Relaxed structures from a DFT study of interstitial Cr in InAs (F-43m)

They can include metastable forms and reference structures, such as a clean host or a free molecule. Learned potentials proposed many of the starting structures, and made any amorphous part.

A periodic cell (As27CrIn27, charge +4, atomic moments summing to 2.1 μB), relaxed in r2SCAN+rVV10:
55
Lattice="9.1235 0 -9.1235 0 9.1235 -9.1235 9.1235 9.1235 0" pbc="T T T"
As 13.711 13.648 -16.754
As 10.693 10.646 -16.716
As 16.73 16.671 -16.733
In 12.16 9.106 -15.189
As 10.648 7.579 -13.684
As 7.617 10.646 -13.65
As 13.712 10.601 -13.71
As 16.751 13.65 -13.709
As 13.64 16.65 -13.651
As 10.701 13.711 -13.643
In 6.244 6.093 -12.172
In 9.137 9.109 -12.174
In 12.171 12.017 -12.169
Cr 12.172 15.219 -12.162
As 10.653 4.548 -10.656
As 13.687 7.576 -10.654
As 16.722 10.639 -10.691
As 13.638 13.708 -10.702
As 10.691 16.651 -10.692
As 7.627 7.616 -10.612
As 4.596 10.65 -10.616
As 10.626 10.602 -10.631
As 7.587 13.645 -10.63
In 6.131 3.014 -9.083
In 9.142 6.068 -9.145
In 6.103 9.146 -9.103
In 12.176 9.105 -9.147
In 9.132 12.165 -9.127
In 9.06 0.089 -9.043
In 3.049 6.087 -8.964
As 7.609 4.583 -7.604
As 4.6 7.615 -7.577
As 10.614 7.612 -7.635
As 7.613 10.65 -7.602
As 13.645 10.641 -7.619
As 10.629 13.649 -7.583
In 6.167 0.088 -6.163
In 12.174 6.09 -6.247
In 9.1 3.025 -6.118
In 3.047 3.051 -6.065
In 0.023 6.077 -6.068
In 6.069 6.065 -6.065
In 9.116 9.137 -6.097
In 6.086 12.165 -6.084
As 4.554 4.549 -4.555
As 7.587 7.605 -4.598
As 10.62 10.649 -4.593
In 3.049 0.147 -3.043
In 0.023 3.052 -3.046
In 6.066 3.053 -3.045
In 3.042 6.086 -3.042
In 8.978 6.088 -3.036
In 6.074 9.102 -3.039
In 3.044 3.054 -0.022
In 6.071 6.076 -0.025

A periodic cell (As27CrIn27, charge +4, atomic moments summing to 3.4 μB), relaxed in r2SCAN+rVV10:
55
Lattice="9.1235 0 -9.1235 0 9.1235 -9.1235 9.1235 9.1235 0" pbc="T T T"
As 13.709 13.643 -16.754
As 10.684 10.64 -16.722
As 16.73 16.674 -16.733
In 12.157 9.109 -15.192
As 10.649 7.58 -13.683
As 7.618 10.644 -13.656
As 13.707 10.604 -13.71
As 16.752 13.645 -13.712
As 13.671 16.66 -13.678
As 10.693 13.701 -13.646
In 6.24 6.082 -12.165
In 12.164 6.088 -12.164
In 9.14 9.113 -12.176
In 12.167 12.031 -12.169
Cr 12.183 15.264 -12.154
As 10.651 4.548 -10.654
As 13.683 7.579 -10.652
As 16.722 10.635 -10.687
As 13.645 13.694 -10.697
As 10.661 16.661 -10.67
As 7.627 7.617 -10.617
As 4.59 10.641 -10.623
As 10.627 10.604 -10.628
As 7.585 13.644 -10.628
In 9.068 0.074 -9.058
In 6.134 3.022 -9.082
In 9.143 6.077 -9.145
In 6.1 9.142 -9.109
In 12.176 9.111 -9.141
In 9.128 12.164 -9.125
In 3.052 6.085 -8.975
As 7.609 4.587 -7.603
As 4.595 7.616 -7.58
As 10.619 7.612 -7.63
As 7.611 10.643 -7.603
As 13.656 10.637 -7.614
As 10.63 13.645 -7.585
In 12.169 6.084 -6.234
In 6.158 0.072 -6.147
In 9.102 3.033 -6.12
In 3.053 3.053 -6.066
In 0.023 6.082 -6.071
In 6.067 6.074 -6.064
In 9.118 9.135 -6.095
In 6.086 12.163 -6.087
As 4.555 4.551 -4.555
As 7.585 7.61 -4.593
As 10.628 10.64 -4.589
In 3.05 0.125 -3.044
In 0.025 3.052 -3.044
In 6.068 3.054 -3.049
In 8.984 6.08 -3.047
In 6.069 9.107 -3.039
In 3.042 3.053 -0.025
In 6.07 6.082 -0.021

A periodic cell (As27CrIn27, charge +2, atomic moments summing to 3.3 μB), relaxed in r2SCAN+rVV10:
55
Lattice="9.1235 0 -9.1235 0 9.1235 -9.1235 9.1235 9.1235 0" pbc="T T T"
As 10.678 10.645 -16.708
As 13.7 13.662 -16.739
As 16.725 16.696 -16.727
As 10.644 7.583 -13.682
As 7.622 10.648 -13.654
As 13.712 10.595 -13.713
As 16.734 13.659 -13.7
As 13.681 16.724 -13.686
As 10.699 13.685 -13.636
In 9.136 3.057 -12.156
In 6.168 6.092 -12.177
In 12.163 6.08 -12.162
In 9.129 9.094 -12.167
In 12.17 12.018 -12.168
Cr 12.17 15.3 -12.154
As 16.705 10.647 -10.679
As 13.635 13.679 -10.695
As 10.647 4.559 -10.647
As 7.61 7.602 -10.623
As 13.679 7.584 -10.647
As 10.62 10.6 -10.623
As 4.59 10.658 -10.616
As 7.596 13.662 -10.633
As 10.643 16.725 -10.647
In 9.072 0.09 -9.07
In 6.097 3.045 -9.108
In 12.159 3.055 -9.132
In 9.131 6.069 -9.13
In 6.095 9.124 -9.111
In 12.168 9.095 -9.128
In 9.128 12.158 -9.124
In 3.032 6.097 -9.032
As 7.604 4.568 -7.6
As 4.587 7.603 -7.591
As 10.62 7.603 -7.615
As 7.604 10.649 -7.605
As 13.654 10.647 -7.624
As 10.632 13.661 -7.595
In 12.179 6.094 -6.171
In 6.134 0.088 -6.132
In 9.121 3.043 -6.09
In 3.051 3.056 -6.072
In 0.011 6.078 -6.07
In 6.072 6.063 -6.068
In 3.039 9.091 -6.074
In 9.113 9.123 -6.093
In 6.083 12.156 -6.083
As 4.552 4.558 -4.554
As 7.592 7.602 -4.587
As 10.617 10.655 -4.591
In 3.043 0.139 -3.039
In 6.075 3.058 -3.048
In 9.04 6.093 -3.033
In 6.077 9.09 -3.036
In 6.075 6.082 -0.015

A periodic cell (As27CrIn27, atomic moments summing to 3.3 μB), relaxed in r2SCAN+rVV10:
55
Lattice="9.1235 0 -9.1235 0 9.1235 -9.1235 9.1235 9.1235 0" pbc="T T T"
In 9.164 9.138 -18.211
As 10.691 10.628 -16.681
As 16.776 16.715 -16.705
As 13.668 13.762 -16.648
In 15.225 18.203 -15.191
In 9.181 12.146 -15.149
Cr 13.329 14.013 -14.025
As 13.591 16.669 -13.78
As 10.67 7.556 -13.664
As 7.607 10.619 -13.679
As 13.715 10.602 -13.656
As 16.728 13.647 -13.676
As 10.706 13.751 -13.703
In 6.099 6.105 -12.159
In 9.13 9.09 -12.187
In 3.062 9.085 -12.145
In 6.107 12.138 -12.139
In 12.12 12.085 -12.139
In 9.169 15.174 -12.107
As 7.579 7.598 -10.667
As 13.694 13.644 -10.662
As 10.692 4.534 -10.603
As 13.734 7.562 -10.602
As 4.567 10.626 -10.635
As 10.613 10.618 -10.647
As 16.754 10.628 -10.622
As 7.625 13.653 -10.622
As 10.668 16.716 -10.601
In 9.065 6.017 -9.181
In 12.25 9.191 -9.19
In 6.118 3.037 -9.104
In 3.067 6.047 -9.116
In 6.062 9.095 -9.117
In 3.104 12.156 -9.055
In 9.142 12.161 -9.104
In 6.14 15.173 -9.074
As 10.367 7.897 -7.874
As 7.639 4.531 -7.559
As 4.585 7.554 -7.583
As 7.595 10.627 -7.63
As 13.72 10.637 -7.578
As 10.671 13.654 -7.585
In 11.789 6.381 -6.444
In 3.073 3.032 -6.057
In 0.021 6.048 -6.063
In 6.121 6.069 -6.051
In 3.072 9.08 -6.056
In 6.11 12.097 -6.116
In 9.052 9.199 -5.995
As 4.593 4.545 -4.533
As 7.643 7.564 -4.514
As 10.675 10.639 -4.531
In 0.032 3.038 -3.005
In 3.075 6.068 -3.003
In 6.117 9.086 -3.005

A periodic cell (As27CrIn27, charge +1, atomic moments summing to 3.9 μB), relaxed in r2SCAN+rVV10:
55
Lattice="9.1235 0 -9.1235 0 9.1235 -9.1235 9.1235 9.1235 0" pbc="T T T"
As 10.673 10.647 -16.713
As 13.702 13.67 -16.734
As 16.727 16.714 -16.728
In 9.128 6.086 -15.201
As 10.644 7.587 -13.681
As 7.614 10.647 -13.66
As 13.698 10.619 -13.699
As 10.655 13.683 -13.675
As 16.732 13.669 -13.704
As 13.702 16.752 -13.702
In 6.145 6.083 -12.176
In 9.13 9.105 -12.163
In 12.169 12.084 -12.164
Cr 12.163 15.266 -12.162
As 16.716 10.647 -10.671
As 13.68 13.678 -10.653
As 10.647 4.553 -10.646
As 7.609 7.602 -10.633
As 13.684 7.589 -10.647
As 4.581 10.649 -10.626
As 10.631 10.623 -10.633
As 7.597 13.672 -10.631
As 10.626 16.756 -10.627
In 9.087 0.063 -9.08
In 6.11 3.026 -9.097
In 3.03 6.082 -9.066
In 9.134 6.075 -9.131
In 6.088 9.117 -9.116
In 12.168 9.107 -9.131
In 9.12 12.157 -9.123
As 7.605 4.575 -7.599
As 4.572 7.599 -7.596
As 10.634 7.604 -7.613
As 7.603 10.637 -7.606
As 13.662 10.645 -7.615
As 10.625 13.671 -7.6
In 6.124 0.057 -6.12
In 3.037 3.047 -6.082
In 9.108 3.027 -6.097
In 6.068 6.068 -6.067
In 12.179 6.085 -6.143
In 3.041 9.1 -6.072
In 9.12 9.119 -6.089
In 6.086 12.154 -6.085
As 4.551 4.548 -4.558
As 7.594 7.601 -4.577
As 10.624 10.65 -4.582
In 3.042 0.084 -3.041
In 6.079 3.05 -3.038
In 0.008 3.051 -3.044
In 3.043 6.075 -3.038
In 9.066 6.089 -3.028
In 6.079 9.104 -3.04
In 3.047 3.049 -0.004
In 6.082 6.086 -0.003

A periodic cell (As27CrIn27, charge +3, atomic moments summing to 2.7 μB), relaxed in r2SCAN+rVV10:
55
Lattice="9.1235 0 -9.1235 0 9.1235 -9.1235 9.1235 9.1235 0" pbc="T T T"
As 13.707 13.649 -16.753
As 10.686 10.643 -16.717
As 16.729 16.677 -16.733
As 10.652 7.585 -13.68
As 7.621 10.646 -13.652
As 13.711 10.607 -13.712
As 16.751 13.654 -13.709
As 13.668 16.664 -13.677
As 10.702 13.704 -13.637
In 6.241 6.086 -12.157
In 9.142 9.099 -12.172
In 12.168 12.012 -12.17
Cr 12.186 15.279 -12.152
As 10.652 4.551 -10.654
As 13.683 7.581 -10.655
As 16.718 10.637 -10.69
As 13.636 13.698 -10.706
As 10.66 16.665 -10.674
As 7.629 7.623 -10.61
As 4.593 10.645 -10.62
As 10.627 10.606 -10.626
As 7.586 13.648 -10.63
In 9.065 0.083 -9.054
In 6.131 3.022 -9.083
In 9.145 6.064 -9.144
In 6.106 9.137 -9.103
In 12.175 9.093 -9.146
In 9.132 12.159 -9.129
In 3.056 6.087 -8.975
As 7.609 4.588 -7.603
As 4.599 7.622 -7.581
As 10.616 7.616 -7.63
As 13.652 10.636 -7.62
As 7.612 10.66 -7.603
As 10.63 13.654 -7.588
In 12.164 6.081 -6.234
In 6.161 0.081 -6.149
In 3.052 3.05 -6.068
In 9.103 3.031 -6.116
In 0.025 6.083 -6.066
In 6.066 6.063 -6.066
In 3.036 9.097 -6.066
In 9.112 9.127 -6.101
In 6.085 12.16 -6.084
As 4.555 4.553 -4.556
As 7.585 7.613 -4.598
As 10.624 10.643 -4.593
In 6.067 3.049 -3.05
In 8.983 6.077 -3.053
In 3.049 0.135 -3.043
In 0.024 3.049 -3.042
In 3.042 6.075 -3.042
In 6.069 9.092 -3.041
In 3.041 3.048 -0.024
In 6.069 6.077 -0.024

A periodic cell (As27CrIn27, charge +2, atomic moments summing to 3.3 μB), relaxed in r2SCAN+rVV10:
55
Lattice="9.1235 0 -9.1235 0 9.1235 -9.1235 9.1235 9.1235 0" pbc="T T T"
As 10.692 10.647 -16.733
As 13.731 13.695 -16.716
As 16.786 16.715 -16.732
Cr 9.02 9.255 -15.343
As 10.64 7.615 -13.738
As 7.639 10.66 -13.697
As 13.74 10.659 -13.684
As 10.722 13.711 -13.669
As 16.738 13.666 -13.689
As 13.705 16.72 -13.698
In 6.117 6.09 -12.187
In 12.223 12.168 -12.167
In 9.153 9.133 -12.098
As 10.652 4.576 -10.69
As 7.62 7.595 -10.656
As 13.71 7.621 -10.676
As 4.59 10.63 -10.664
As 10.689 10.664 -10.658
As 16.74 10.656 -10.687
As 7.659 13.702 -10.656
As 13.729 13.699 -10.661
As 10.707 16.71 -10.676
In 6.116 3.051 -9.153
In 3.089 6.085 -9.133
In 9.158 6.103 -9.146
In 6.127 9.134 -9.132
In 12.18 9.119 -9.149
In 9.146 12.152 -9.141
As 13.692 10.665 -7.663
As 10.686 13.667 -7.653
As 7.616 4.587 -7.644
As 4.612 7.597 -7.633
As 10.67 7.607 -7.631
As 7.641 10.639 -7.622
In 9.175 3.207 -6.099
In 6.128 6.102 -6.096
In 12.188 6.11 -6.116
In 3.172 9.124 -6.087
In 9.158 9.122 -6.109
In 15.118 9.17 -6.092
In 6.129 12.148 -6.106
In 12.177 12.154 -6.112
In 9.161 15.093 -6.098
As 4.572 4.57 -4.622
As 7.649 7.603 -4.586
As 10.668 10.64 -4.595
In 3.062 0.02 -3.079
In 3.08 6.091 -3.064
In 9.159 6.104 -3.067
In 6.131 9.113 -3.072
In 9.159 12.155 -3.079
In 6.055 3.139 -3.016
In 3.12 3.138 -0.072
In 6.081 6.08 -0.052
In 9.194 9.163 -0.143

A periodic cell (As64CrIn64, charge +2, atomic moments summing to 3.3 μB), relaxed in r2SCAN+rVV10:
129
Lattice="-12.1647 0 12.1647 0 12.1647 12.1647 -12.1647 12.1647 0" pbc="T T T"
In -0.044 0.071 0.045
In -3.048 3.04 0.01
In -6.056 6.049 0.029
In -9.127 9.123 0.11
In -3.041 0.003 3.041
In -6.072 3.039 3.034
In -0.01 3.04 3.049
In -3.04 6.065 3.042
In -9.115 6.067 3.058
In -12.164 9.117 3.056
In -6.074 9.105 3.06
In -9.125 12.154 3.06
As -4.562 4.551 4.563
As -7.603 7.592 4.566
As -10.642 10.63 4.566
As -13.683 13.67 4.565
In -6.039 0.071 6.037
In -3.033 3.041 6.073
In -9.121 3.062 6.074
In -12.164 6.082 6.083
In -6.081 6.076 6.082
In -0.024 6.052 6.055
In -15.192 9.117 6.083
In -9.122 9.112 6.088
In -3.059 9.106 6.074
In -12.164 12.149 6.084
In -6.085 12.149 6.085
In -9.129 15.171 6.075
As -7.603 4.559 7.603
As -10.644 7.594 7.603
As -4.565 7.593 7.603
As -13.681 10.63 7.605
As -7.602 10.632 7.602
As -16.714 13.688 7.624
As -10.643 13.664 7.603
As -13.68 16.716 7.614
In -9.124 0.139 9.123
In -12.173 3.062 9.126
In -6.074 3.062 9.121
In -15.191 6.068 9.132
In -9.123 6.082 9.123
In -3.056 6.069 9.115
In -18.141 9.122 9.12
In -12.159 9.112 9.125
In -6.087 9.112 9.122
In -0.104 9.122 9.125
In -9.123 12.145 9.123
In -15.188 12.153 9.121
In -3.059 12.153 9.125
In -12.171 15.171 9.117
In -6.075 15.171 9.129
In -9.122 18.105 9.123
As -10.644 4.559 10.644
As -13.681 7.592 10.644
As -7.602 7.594 10.644
As -10.645 10.632 10.645
As -4.565 10.63 10.642
As -13.687 13.671 10.65
As -7.603 13.664 10.643
As -16.704 10.649 10.667
As -19.741 13.706 10.671
As -16.722 16.723 10.653
As -10.664 16.681 10.665
As -13.702 19.737 10.657
In -9.126 3.063 12.173
In -12.165 6.076 12.165
In -6.083 6.082 12.163
In -15.188 9.105 12.172
In -9.125 9.113 12.159
In -3.055 9.118 12.164
In -12.162 12.149 12.161
In -6.083 12.149 12.163
In -18.235 12.162 12.176
In -15.204 15.197 12.164
In -9.117 15.171 12.171
In -12.167 18.229 12.166
As -13.684 4.551 13.684
As -16.723 7.599 13.689
As -10.644 7.593 13.681
As -19.743 10.65 13.709
As -13.686 10.639 13.685
As -7.604 10.631 13.68
As -22.788 13.688 13.699
As -16.721 13.682 13.69
As -10.65 13.672 13.686
As -4.563 13.67 13.683
As -19.758 16.723 13.688
As -13.686 16.716 13.686
As -7.614 16.714 13.683
As -10.657 19.736 13.705
As -16.722 19.758 13.688
As -13.679 22.788 13.68
In -9.131 6.068 15.189
In -12.172 9.106 15.187
In -6.082 9.118 15.19
In -15.206 12.154 15.205
In -9.122 12.154 15.186
In -18.247 15.197 15.207
In -12.164 15.197 15.203
In -15.205 18.237 15.205
As -13.687 7.6 16.724
As -16.725 10.638 16.726
As -10.667 10.65 16.703
As -19.76 13.671 16.725
As -13.69 13.682 16.721
As -7.624 13.688 16.713
As -22.796 16.715 16.729
As -16.724 16.716 16.724
As -10.653 16.723 16.723
As -19.753 19.737 16.707
As -13.688 19.758 16.724
As -16.732 22.788 16.732
In -9.12 9.123 18.138
In -12.177 12.162 18.234
In -15.207 15.197 18.246
In -18.244 18.228 18.242
As -13.706 10.649 19.744
As -10.67 13.706 19.741
As -19.745 16.68 19.746
As -16.724 13.671 19.761
As -13.689 16.723 19.759
As -16.708 19.736 19.754
As -22.784 19.752 19.789
As -19.767 22.804 19.766
Cr -21.282 21.353 21.294
As -13.697 13.687 22.788
As -16.73 16.715 22.798
As -19.789 19.75 22.79
As -22.808 22.803 22.811

A periodic cell (As64CrIn64, charge +2, atomic moments summing to 3.3 μB), relaxed in r2SCAN+rVV10:
129
Lattice="-12.1647 0 12.1647 0 12.1647 12.1647 -12.1647 12.1647 0" pbc="T T T"
In -0.029 0.024 0.03
In -3.039 3.03 0.007
In -6.03 6.03 0.039
In -9.117 9.109 0.11
In -3.036 0 3.036
In -6.074 3.034 3.04
In -3.041 6.066 3.042
In -12.17 15.195 3.04
In -9.122 6.074 3.06
In -12.171 9.123 3.06
In -6.083 9.114 3.062
In -9.131 12.162 3.061
As -4.566 4.557 4.566
As -7.606 7.597 4.569
As -10.643 10.634 4.569
As -13.683 13.677 4.567
In -6.025 0.036 6.027
In -0.038 6.031 6.033
In -3.039 3.034 6.075
In -9.123 3.056 6.085
In -12.162 6.08 6.084
In -6.084 6.078 6.084
In -15.184 9.119 6.079
In -9.124 9.114 6.091
In -3.061 9.114 6.082
In -12.162 12.153 6.084
In -6.086 12.151 6.087
In -9.126 15.174 6.08
As -7.605 4.565 7.605
As -10.644 7.595 7.603
As -4.568 7.597 7.605
As -13.678 10.633 7.605
As -7.603 10.634 7.603
As -16.726 13.683 7.623
As -10.642 13.668 7.605
As -13.685 16.719 7.62
In -9.114 0.1 9.115
In -12.171 3.057 9.131
In -6.085 3.056 9.123
In -15.185 6.07 9.127
In -9.124 6.084 9.125
In -3.059 6.074 9.122
In -18.129 9.115 9.122
In -12.156 9.113 9.125
In -6.09 9.114 9.124
In -0.11 9.11 9.117
In -9.123 12.145 9.123
In -15.184 12.157 9.12
In -3.06 12.162 9.132
In -12.166 15.175 9.12
In -6.08 15.174 9.127
In -9.121 18.13 9.122
As -10.644 4.564 10.644
As -13.68 7.596 10.643
As -7.602 7.595 10.644
As -10.644 10.634 10.644
As -4.569 10.634 10.643
As -7.605 13.668 10.642
As -16.704 10.656 10.665
As -19.754 13.704 10.667
As -13.685 13.677 10.651
As -16.725 16.719 10.651
As -10.662 16.695 10.662
As -13.709 19.744 10.667
In -9.13 3.057 12.171
In -12.165 6.075 12.165
In -6.084 6.08 12.162
In -15.184 9.112 12.168
In -9.124 9.113 12.156
In -3.059 9.123 12.171
In -18.243 12.166 12.173
In -12.161 12.152 12.161
In -6.083 12.153 12.162
In -15.206 15.197 12.165
In -9.119 15.175 12.166
In -12.172 18.231 12.172
As -13.685 4.557 13.686
As -16.724 7.613 13.69
As -10.643 7.596 13.679
As -13.685 10.644 13.685
As -7.605 10.633 13.677
As -19.752 10.658 13.71
As -22.798 13.682 13.688
As -16.723 13.68 13.688
As -10.65 13.677 13.685
As -4.567 13.676 13.684
As -19.758 16.72 13.685
As -13.688 16.713 13.688
As -7.62 16.719 13.685
As -10.668 19.744 13.71
As -16.724 19.753 13.686
As -13.687 22.793 13.688
In -9.126 6.07 15.185
In -12.168 9.112 15.184
In -6.079 9.119 15.184
In -15.207 12.158 15.206
In -9.119 12.157 15.184
In -18.247 15.196 15.206
In -12.165 15.197 15.206
In -15.205 18.236 15.206
As -13.689 7.613 16.725
As -16.726 10.643 16.726
As -10.664 10.656 16.704
As -19.76 13.676 16.727
As -13.688 13.68 16.723
As -7.622 13.682 16.726
As -22.792 16.712 16.722
As -16.721 16.712 16.721
As -10.651 16.719 16.726
As -19.746 19.74 16.703
As -13.686 19.753 16.725
As -16.717 22.786 16.717
In -9.121 9.115 18.131
In -12.172 12.166 18.243
In -15.206 15.196 18.247
In -18.239 18.227 18.238
As -19.748 16.693 19.749
As -16.703 19.739 19.746
As -13.71 10.659 19.751
As -16.726 13.675 19.761
As -10.667 13.704 19.754
As -13.685 16.72 19.759
As -22.808 19.77 19.776
As -19.774 22.8 19.774
Cr -21.274 21.288 21.279
As -13.688 13.683 22.799
As -16.721 16.712 22.793
As -19.775 19.769 22.808
As -22.805 22.794 22.805

A periodic cell (As64CrIn64, charge +1, atomic moments summing to 3.9 μB), relaxed in r2SCAN+rVV10:
129
Lattice="-12.1647 0 12.1647 0 12.1647 12.1647 -12.1647 12.1647 0" pbc="T T T"
In -0.041 0.047 0.04
In -3.045 3.046 0.002
In -6.051 6.054 0.032
In -9.129 9.125 0.075
In -3.042 0.008 3.041
In -6.081 3.046 3.037
In -0.003 3.046 3.045
In -9.124 6.082 3.049
In -3.041 6.08 3.041
In -12.168 9.128 3.05
In -6.082 9.121 3.051
In -9.126 12.165 3.05
As -4.561 4.562 4.56
As -7.604 7.601 4.563
As -10.645 10.644 4.563
As -13.686 13.688 4.561
In -6.043 0.047 6.041
In -3.038 3.046 6.079
In -9.124 3.054 6.078
In -12.166 6.086 6.081
In -6.082 6.082 6.08
In -0.031 6.056 6.052
In -15.197 9.127 6.079
In -9.124 9.123 6.084
In -3.053 9.121 6.08
In -12.167 12.165 6.081
In -6.084 12.163 6.082
In -9.126 15.194 6.079
As -7.603 4.564 7.601
As -10.645 7.602 7.602
As -4.564 7.602 7.602
As -13.684 10.644 7.602
As -7.603 10.644 7.602
As -16.719 13.694 7.612
As -10.645 13.682 7.602
As -13.687 16.727 7.612
In -9.124 0.085 9.122
In -12.169 3.054 9.123
In -6.08 3.054 9.122
In -15.197 6.082 9.123
In -9.124 6.085 9.123
In -3.051 6.082 9.122
In -18.171 9.126 9.118
In -12.163 9.123 9.123
In -6.085 9.123 9.123
In -0.075 9.128 9.127
In -15.197 12.165 9.121
In -9.124 12.161 9.123
In -3.051 12.165 9.124
In -12.168 15.195 9.121
In -6.081 15.195 9.125
In -9.123 18.168 9.124
As -10.645 4.564 10.644
As -13.684 7.602 10.643
As -7.603 7.602 10.644
As -10.645 10.644 10.644
As -4.564 10.645 10.643
As -13.686 13.684 10.645
As -7.603 13.682 10.643
As -16.726 16.728 10.646
As -16.714 10.656 10.656
As -19.754 13.701 10.657
As -10.658 16.71 10.657
As -13.699 19.756 10.657
In -9.125 3.054 12.167
In -12.167 6.082 12.165
In -6.083 6.085 12.164
In -15.196 9.121 12.165
In -9.124 9.123 12.162
In -3.051 9.128 12.166
In -18.244 12.168 12.169
In -12.165 12.164 12.163
In -6.082 12.166 12.165
In -15.207 15.205 12.163
In -9.122 15.195 12.166
In -12.171 18.241 12.168
As -13.687 4.562 13.686
As -16.723 7.612 13.688
As -10.644 7.602 13.682
As -13.685 10.646 13.684
As -7.603 10.645 13.682
As -19.756 10.655 13.698
As -22.799 13.694 13.692
As -16.726 13.687 13.686
As -10.646 13.685 13.684
As -4.562 13.688 13.684
As -19.765 16.728 13.685
As -13.689 16.723 13.687
As -7.614 16.726 13.686
As -16.725 19.768 13.685
As -10.661 19.755 13.697
As -13.691 22.804 13.689
In -9.125 6.082 15.196
In -12.167 9.122 15.194
In -6.08 9.128 15.195
In -15.207 12.164 15.205
In -9.123 12.166 15.195
In -18.248 15.205 15.205
In -12.165 15.206 15.205
In -15.206 18.248 15.205
As -13.688 7.612 16.723
As -16.727 10.646 16.726
As -10.657 10.656 16.712
As -19.767 13.684 16.725
As -13.688 13.687 16.723
As -7.614 13.694 16.718
As -22.8 16.727 16.725
As -16.724 16.723 16.723
As -10.649 16.729 16.725
As -19.753 19.756 16.712
As -13.687 19.768 16.724
As -16.723 22.804 16.721
In -9.119 9.128 18.17
In -12.171 12.169 18.241
In -15.206 15.206 18.247
In -18.243 18.24 18.241
As -19.748 22.832 19.747
As -13.699 10.655 19.753
As -16.727 13.684 19.765
As -10.66 13.701 19.751
As -19.754 16.71 19.753
As -13.686 16.729 19.763
As -22.815 19.759 19.76
As -16.713 19.755 19.751
Cr -21.286 21.326 21.289
As -13.693 13.694 22.798
As -16.726 16.726 22.798
As -19.759 19.757 22.816
As -22.828 22.832 22.828

A periodic cell (As64CrIn64, charge +2, atomic moments summing to 3.3 μB), relaxed in r2SCAN+rVV10:
129
Lattice="-12.1647 0 12.1647 0 12.1647 12.1647 -12.1647 12.1647 0" pbc="T T T"
In -6.083 6.071 0.009
In -6.082 3.036 3.044
In -9.12 6.078 3.046
In -9.122 12.163 3.044
In -3.032 6.071 3.06
In -6.079 9.123 3.06
As -4.569 4.562 4.563
As -7.604 7.602 4.563
As -10.65 10.627 4.574
As -13.706 13.691 4.552
In -12.114 12.25 6.032
In -9.122 3.036 6.085
In -3.039 3.064 6.079
In -12.156 6.072 6.084
In -6.082 6.085 6.086
In -9.107 9.124 6.09
In -3.038 9.114 6.093
In -6.079 12.155 6.089
In -12.162 18.242 6.083
As -7.604 4.562 7.6
As -10.621 7.579 7.596
As -4.56 7.596 7.606
As -13.673 10.635 7.622
As -7.594 10.635 7.611
As -16.748 13.706 7.582
As -10.631 13.69 7.628
As -13.682 16.726 7.606
In -6.085 3.063 9.128
In -9.107 6.071 9.136
In -12.059 9.116 9.138
In -6.073 9.113 9.13
Cr -15.261 9.19 9.068
In -3.039 12.15 9.127
In -9.102 12.156 9.127
In -15.201 12.3 9.126
In -12.157 15.228 9.127
In -6.085 15.182 9.121
In -15.204 18.248 9.126
In -9.138 18.238 9.117
In -12.17 21.28 9.125
As -10.646 4.556 10.64
As -13.703 7.602 10.632
As -7.597 7.596 10.65
As -4.56 10.637 10.649
As -19.778 13.691 10.625
As -16.723 16.726 10.649
As -13.681 19.76 10.648
As -16.706 10.635 10.656
As -10.618 10.655 10.672
As -13.658 13.706 10.673
As -7.601 13.68 10.652
As -10.637 16.726 10.656
In -12.14 6.052 12.194
In -9.104 9.111 12.175
In -18.295 12.249 12.217
In -12.15 12.165 12.181
In -6.078 12.155 12.164
In -21.296 15.206 12.176
In -15.202 15.228 12.175
In -9.119 15.202 12.17
In -3.034 15.179 12.173
In -18.247 18.241 12.169
In -12.16 18.25 12.169
In -15.204 21.279 12.161
In -9.134 21.289 12.164
In -12.165 24.319 12.165
In -15.195 9.117 12.276
As -13.692 4.554 13.687
As -16.737 7.578 13.71
As -10.643 7.603 13.688
As -19.757 10.628 13.68
As -7.601 10.645 13.688
As -13.66 10.656 13.714
As -22.808 13.67 13.688
As -16.703 13.692 13.701
As -10.636 13.687 13.695
As -4.566 13.679 13.69
As -19.766 16.717 13.689
As -13.672 16.726 13.693
As -7.602 16.721 13.692
As -16.724 19.76 13.684
As -10.637 19.766 13.693
As -13.684 22.799 13.683
In -12.156 9.111 15.227
In -6.086 9.111 15.188
In -15.206 12.157 15.23
In -9.12 12.16 15.21
In -3.039 12.156 15.187
In -24.319 15.206 15.2
In -18.255 15.204 15.218
In -12.16 15.201 15.213
In -21.291 18.235 15.205
In -15.211 18.236 15.192
In -12.165 21.288 15.196
As -13.682 7.596 16.733
As -16.722 10.636 16.737
As -10.642 10.645 16.729
As -19.766 13.67 16.732
As -13.679 13.681 16.73
As -7.605 13.685 16.727
As -22.806 16.717 16.73
As -16.716 16.72 16.73
As -10.638 16.722 16.729
As -13.672 19.741 16.712
As -19.772 19.772 16.723
As -16.748 22.819 16.707
In -15.191 21.304 18.142
In -9.141 9.113 18.244
In -6.09 12.165 18.24
In -21.278 15.205 18.243
In -15.211 15.181 18.247
In -18.285 18.213 18.207
In -12.166 12.156 18.253
As -19.786 22.818 19.748
As -13.682 10.638 19.77
As -16.724 13.672 19.773
As -10.641 13.679 19.766
As -19.763 16.721 19.779
As -13.661 16.691 19.751
As -16.703 19.748 19.79
As -22.811 19.761 19.77
In -9.142 12.157 21.291
In -12.158 15.18 21.298
In -15.194 18.12 21.302
In -18.349 21.302 21.303
As -13.684 13.671 22.812
As -16.744 16.691 22.835
As -19.782 19.742 22.822
As -22.811 22.8 22.809
